Relaxed structures: CrRu5

Films of CrRu5 with (010) faces were cut to different thicknesses. Each has the bulk's composition, and bare surfaces. Indices refer to the conventional cell of the ordered crystal (Cm). On the hexagonal axes of the simpler crystal in which Cr and Ru aren't told apart, (010) is of the type {11-20}. The in-plane lattice was held at the bulk's, and all atoms relaxed.

The (010) surface of CrRu5 (Cm), 4.0 Å film, relaxed in PBEsol:
18
Lattice="6.2566 0.0018 0 -2.2677 9.3329 0 0 0 15.6734" pbc="T T F"
Ru 4.189 0.94 6.618
Ru 1.722 1.597 6.605
Ru 1.277 4.079 6.593
Ru -1.483 7.194 6.594
Ru 2.404 7.885 6.631
Cr -1.021 4.74 6.756
Cr 0.115 0.002 7.837
Ru -0.401 2.499 7.837
Ru 3.45 3.165 7.837
Ru 3.097 5.602 7.837
Ru 0.63 6.299 7.837
Ru 0.163 8.757 7.837
Cr -1.021 4.74 8.918
Ru 2.404 7.885 9.042
Ru 4.189 0.94 9.055
Ru 1.722 1.597 9.068
Ru 1.277 4.079 9.081
Ru -1.483 7.194 9.079

The (010) surface of CrRu5 (Cm), 4.0 Å film, relaxed in r2SCAN:
18
Lattice="6.2829 0.0056 0 -2.2715 9.3673 0 0 0 15.6734" pbc="T T F"
Ru 4.19 0.944 6.616
Ru 1.737 1.61 6.598
Ru 1.279 4.083 6.59
Ru -1.49 7.211 6.59
Ru 2.429 7.932 6.632
Cr -1.017 4.76 6.765
Cr 0.128 0.015 7.837
Ru -0.4 2.482 7.837
Ru 3.486 3.196 7.837
Ru 3.108 5.625 7.837
Ru 0.638 6.325 7.837
Ru 0.152 8.784 7.837
Cr -1.017 4.76 8.908
Ru 2.429 7.932 9.041
Ru 4.19 0.944 9.058
Ru 1.737 1.61 9.075
Ru 1.279 4.083 9.084
Ru -1.49 7.211 9.083

The (010) surface of CrRu5 (Cm), 5.3 Å film, relaxed in PBEsol:
24
Lattice="6.2566 0.0018 0 -2.2677 9.3329 0 0 0 17.0101" pbc="T T F"
Ru 4.205 0.927 6.63
Ru 1.754 1.59 6.596
Ru 1.268 4.077 6.598
Ru -1.51 7.198 6.623
Ru 2.405 7.888 6.649
Cr -1.026 4.762 6.825
Ru -0.358 2.537 7.798
Ru 3.442 3.148 7.785
Ru 3.098 5.629 7.817
Ru 0.595 6.261 7.831
Ru 0.201 8.763 7.833
Cr 0.078 0.013 7.851
Ru 4.232 0.962 9.194
Ru 1.729 1.594 9.179
Ru 1.335 4.096 9.177
Cr -1.056 4.68 9.159
Ru -1.492 7.203 9.212
Ru 2.308 7.815 9.225
Cr 0.108 0.095 10.185
Ru -0.376 2.532 10.387
Ru 3.539 3.222 10.361
Ru 3.071 5.594 10.38
Ru 0.62 6.257 10.414
Ru 0.134 8.744 10.412

The (010) surface of CrRu5 (Cm), 5.3 Å film, relaxed in r2SCAN:
24
Lattice="6.2829 0.0056 0 -2.2715 9.3673 0 0 0 17.0101" pbc="T T F"
Ru 4.205 0.928 6.626
Ru 1.787 1.625 6.58
Ru 1.26 4.085 6.596
Ru -1.52 7.2 6.612
Ru 2.441 7.939 6.644
Cr -1.023 4.78 6.839
Ru -0.362 2.529 7.795
Ru 3.462 3.168 7.788
Ru 3.103 5.646 7.813
Ru 0.606 6.296 7.824
Ru 0.19 8.794 7.823
Cr 0.095 0.015 7.856
Ru 4.239 0.962 9.197
Ru 1.742 1.613 9.186
Ru 1.326 4.111 9.187
Cr -1.041 4.698 9.154
Ru -1.497 7.213 9.215
Ru 2.326 7.852 9.222
Cr 0.113 0.096 10.171
Ru -0.384 2.517 10.398
Ru 3.577 3.256 10.366
Ru 3.069 5.611 10.384
Ru 0.651 6.309 10.43
Ru 0.125 8.769 10.414

The (010) surface of CrRu5 (Cm), 6.7 Å film, spin-polarized, relaxed in PBEsol (doubtful):
30
Lattice="6.2566 0.0018 0 -2.2677 9.3329 0 0 0 18.3468" pbc="T T F"
Ru 4.304 0.962 6.591
Ru 1.642 1.493 6.587
Ru 1.348 4.07 6.58
Ru -1.5 7.318 6.58
Ru 2.341 7.831 6.603
Cr -1.048 4.75 6.764
Cr 0.043 0.007 7.841
Ru -0.34 2.568 7.826
Ru 3.453 3.121 7.819
Ru 3.119 5.63 7.819
Ru 0.574 6.254 7.815
Ru 0.223 8.791 7.834
Ru 4.285 0.986 9.173
Ru 1.664 1.546 9.173
Ru 1.38 4.134 9.173
Cr -1.107 4.669 9.173
Ru -1.46 7.268 9.173
Ru 2.305 7.791 9.173
Cr 0.043 0.007 10.506
Ru -0.34 2.568 10.521
Ru 3.453 3.121 10.527
Ru 3.119 5.63 10.528
Ru 0.574 6.254 10.531
Ru 0.223 8.791 10.513
Cr -1.048 4.75 11.583
Ru 2.341 7.831 11.744
Ru 4.304 0.962 11.756
Ru 1.642 1.493 11.76
Ru 1.348 4.07 11.767
Ru -1.5 7.318 11.767

The (010) surface of CrRu5 (Cm), 6.7 Å film, spin-polarized, relaxed in r2SCAN (doubtful):
30
Lattice="6.2829 0.0056 0 -2.2715 9.3673 0 0 0 18.3468" pbc="T T F"
Cr -1.123 4.729 6.416
Ru 1.694 1.533 6.549
Ru 2.295 7.81 6.533
Ru 4.281 1.019 6.56
Ru 1.419 4.12 6.561
Ru -1.467 7.298 6.566
Cr 4.009 9.368 7.746
Ru -0.308 2.571 7.816
Ru 3.467 3.147 7.826
Ru 3.123 5.705 7.817
Ru 0.595 6.264 7.83
Ru 0.265 8.82 7.806
Ru 4.284 1.049 9.173
Ru 1.686 1.537 9.173
Ru 1.394 4.141 9.173
Cr 5.146 4.683 9.173
Ru -1.423 7.268 9.173
Ru 2.323 7.819 9.173
Ru -0.308 2.571 10.53
Ru 3.467 3.147 10.521
Ru 3.123 5.705 10.53
Ru 0.595 6.264 10.517
Ru 0.265 8.82 10.541
Cr 4.009 9.368 10.6
Ru 4.281 1.019 11.787
Ru 1.694 1.533 11.798
Ru 1.419 4.12 11.785
Ru -1.467 7.298 11.781
Ru 2.295 7.81 11.814
Cr -1.123 4.729 11.931

The (010) surface of CrRu5 (Cm), 8.0 Å film, relaxed in PBEsol:
36
Lattice="6.2566 0.0018 0 -2.2677 9.3329 0 0 0 19.6835" pbc="T T F"
Ru 4.351 0.96 6.585
Ru 1.583 1.458 6.598
Ru 1.346 4.103 6.563
Ru -1.478 7.334 6.564
Ru 2.346 7.838 6.609
Cr -1.068 4.739 6.841
Ru -0.329 2.585 7.843
Ru 3.429 3.094 7.784
Ru 3.135 5.645 7.828
Ru 0.567 6.255 7.801
Cr -2.248 9.317 7.839
Ru 0.242 8.804 7.855
Ru 1.397 4.144 9.134
Ru 4.291 0.993 9.161
Ru 1.672 1.54 9.182
Cr -1.107 4.668 9.158
Ru -1.455 7.272 9.159
Ru 2.285 7.777 9.196
Cr 0.027 0.002 10.526
Ru -0.321 2.605 10.525
Ru 3.419 3.111 10.487
Ru 3.157 5.659 10.523
Ru 0.538 6.206 10.501
Ru 0.264 8.81 10.549
Ru 1.376 4.137 11.828
Cr -1.114 4.651 11.844
Ru -1.463 7.251 11.84
Ru 4.269 0.979 11.855
Ru 1.701 1.588 11.882
Ru 2.295 7.76 11.899
Cr 0.066 0.073 12.843
Ru -0.344 2.667 13.119
Ru 3.48 3.172 13.074
Ru 3.218 5.626 13.099
Ru 0.449 6.124 13.086
Ru 0.212 8.769 13.12

The (010) surface of CrRu5 (Cm), 8.0 Å film, relaxed in r2SCAN:
36
Lattice="6.2829 0.0056 0 -2.2715 9.3673 0 0 0 19.6835" pbc="T T F"
Ru 1.355 4.111 6.55
Ru -1.485 7.369 6.543
Ru 4.385 0.963 6.569
Ru 1.575 1.461 6.584
Ru 2.367 7.875 6.595
Cr -1.068 4.765 6.857
Ru -0.333 2.599 7.832
Ru 3.447 3.102 7.773
Ru 3.146 5.663 7.818
Ru 0.577 6.289 7.784
Ru 0.246 8.84 7.842
Cr -2.243 9.345 7.82
Ru 1.406 4.16 9.127
Ru 4.314 0.993 9.154
Ru 1.674 1.546 9.18
Cr -1.103 4.686 9.151
Ru -1.463 7.305 9.15
Ru 2.298 7.804 9.194
Cr 0.033 0.002 10.532
Ru -0.327 2.621 10.533
Ru 3.433 3.12 10.489
Ru 3.178 5.677 10.529
Ru 0.539 6.23 10.503
Ru 0.27 8.844 10.557
Ru 1.381 4.157 11.842
Ru 4.282 0.979 11.865
Ru 1.712 1.605 11.899
Cr -1.107 4.662 11.863
Ru -1.469 7.283 11.851
Ru 2.312 7.785 11.911
Cr 0.067 0.082 12.826
Ru -0.349 2.685 13.141
Ru 3.503 3.191 13.089
Ru 3.249 5.647 13.115
Ru 0.439 6.144 13.1
Ru 0.22 8.795 13.134
